Crystal record: HfCo5 (F-43m)

The starting structure is a calculated one from the Alexandria database (agm002263555).

r2SCAN: meta-GGA DFT (our DFT code), gave the structure
HSE06: hybrid DFT (our DFT code), relaxed for itself
PBEsol: plane-wave DFT (our DFT code), relaxed for itself
AM05+SOC: plane-wave DFT (VASP), at the r2SCAN geometry

Computing times, on virtual CPUs of a shared AMD EPYC server
Method | k-points | One run
r2SCAN (our DFT code) | 10×10×10 | 1.8 min on 1 CPU
PBEsol (our DFT code) | 10×10×10 | 73 s on 1 CPU
AM05+SOC (VASP) | 10×10×10 | not given
LAK (VASP) | 10×10×10 | not given
mBEEF (VASP) | 10×10×10 | not given
HSE06 (our DFT code) | 8×8×8 | 1.9 min on 12 CPUs
HISS (our DFT code) | 8×8×8 | 82 s on 12 CPUs
PBEsol+DMFT (w2dynamics) | 16×16×16 | not given
One run is the wall time to compute the 6-atom cell from scratch, at fixed geometry with those k-points, plus any analysis of its bands, orbitals and charges, which differs between methods. DMFT's k-points and times are for primitive cells, which can have fewer atoms, and one run covers its bands and all the iterations of its loop.

r2SCAN tends to overstate a metal's moments. HSE06 tends to make a metal's bands too wide and its moments too large, so a GGA is often nearer to measurement. The density of states is a broadened average over interpolated bands, and can be 20% or more from the value at the Fermi level itself. The spins were started parallel, and another order may lie lower.

Property | r2SCAN | HSE06 | PBEsol | AM05+SOC
Formation energy (eV/atom) | −0.151 | −0.200 | −0.165 | n/a
Spin moment per atom (μB) | 1.30 | 1.34 | 1.09 | 1.10
Volume per atom (Å³) | 12.48 | 13.22 | 12.00 | n/a
Bulk modulus (GPa) | 183 | n/a | 214 | n/a
Density of states at E_F (states/eV per atom) | 1.10 | 0.75 | 1.27 | 1.35
Shear modulus (GPa) | 68 | n/a | 87 | n/a
Debye temperature from elasticity (K) | 366 | n/a | 411 | n/a
Highest phonon at Γ (cm⁻¹) | n/a | n/a | 386 | n/a

It has no band gap in r2SCAN, and the states at the Fermi level are mainly Co d. It has none in HSE06 or HISS either. Dynamical mean-field theory (PBEsol+DMFT in w2dynamics; U = 7.3 eV and J = 0.88 eV on Co d) describes the paramagnet at 600 K. Such results depend on U and J. The paramagnet is a metal whose carriers scatter off the localised d electrons of Co, so no mass enhancement is given. It has unscreened d moments of up to 1.5 μB.

At 0 K, PBEsol finds no imaginary vibration at the zone centre.

data_HfCo5
_symmetry_space_group_name_H-M 'F-43m'
_symmetry_Int_Tables_number 216
_cell_length_a 6.691
_cell_length_b 6.691
_cell_length_c 6.691
_cell_angle_alpha 90
_cell_angle_beta 90
_cell_angle_gamma 90
loop_
_atom_site_label
_atom_site_fract_x
_atom_site_fract_y
_atom_site_fract_z
Co1 0.25 0.25 0.25
Co2 0.1249 0.1249 0.6249
Hf1 0 0 0